Relaxed structures: Mg6AgAl

In Mg6AgAl, a fraction x of the Al atoms was replaced by Ga. Every composition used one cell of 16 atoms with 2 of these sites, and the atoms and the lattice relaxed.

Mg6AgAl (Fmmm), relaxed in PBEsol (VASP) (doubtful: the k-mesh, or the interpolation on it, may be too coarse):
{"group": "Fmmm", "cell": {"a": 6.104, "b": 6.139, "c": 17.423}, "sites": [["Ag", "4a", 0, 0, 0], ["Al", "4b", 0, 0, 0.5], ["Mg", "8i", 0, 0, 0.2503], ["Mg", "16j", 0.25, 0.25, 0.1136]]}

Mg6AgGa (Fmmm), relaxed in PBEsol (VASP) (doubtful: the k-mesh, or the interpolation on it, may be too coarse):
{"group": "Fmmm", "cell": {"a": 6.434, "b": 6.474, "c": 15.638}, "sites": [["Ag", "4a", 0, 0, 0], ["Ga", "4b", 0, 0, 0.5], ["Mg", "8i", 0, 0, 0.2496], ["Mg", "16j", 0.25, 0.25, 0.1102]]}
